Computed properties of PtCoGeSi (Pmn21)

PtCoGeSi was modelled from PtNiGeSi (Pmn21; itself made from NiSi by substitution) by replacing Ni by Co.

We optimised the atoms and lattice with plane-wave PBEsol, keeping the symmetry. For comparison we relaxed it with the machine-learned potential MACE-MPA-0.

Computing times, on virtual CPUs of a shared Intel Xeon (Granite Rapids) server
Method | k-points | One run
PBEsol | 11×8×7 | 2.7 min on 2 CPUs
r2SCAN+rVV10 | 11×8×7 | 4.1 min on 1 CPU
MACE-MPA-0 | n/a | under 1 s on 1 CPU
One run is the wall time to compute the 8-atom cell from scratch, at fixed geometry with those k-points, plus any analysis of its bands, orbitals and charges, which differs between methods.

The density of states is a broadened average over interpolated bands, and can be 20% or more from the value at the Fermi level itself. The properties listed below are for a state with no moment on Co.

The crystal is orthorhombic (Pmn21). Its primitive cell in extended XYZ format, in Å:
8
Lattice="3.4858 0 0 0 5.3127 0 0 0 5.972" pbc="T T T"
Si 0 5.003 2.486
Si 1.743 0.31 5.472
Co 1.743 1.29 1.805
Co 0 4.023 4.791
Ge 1.743 3.07 3.508
Ge 0 2.243 0.522
Pt 0 1.315 4.146
Pt 1.743 3.998 1.16

Formation energy (eV/atom): PBEsol gives −0.540, MACE-MPA-0 gives −0.467
Volume per atom (Å³): PBEsol gives 13.82, MACE-MPA-0 gives 14.29
Bulk modulus (GPa): MACE-MPA-0 gives 163
Density of states at E_F (states/eV per atom): PBEsol gives 0.18

It has no band gap in PBEsol.

At 0 K, MACE-MPA-0 finds no imaginary vibration in a supercell of 64 atoms.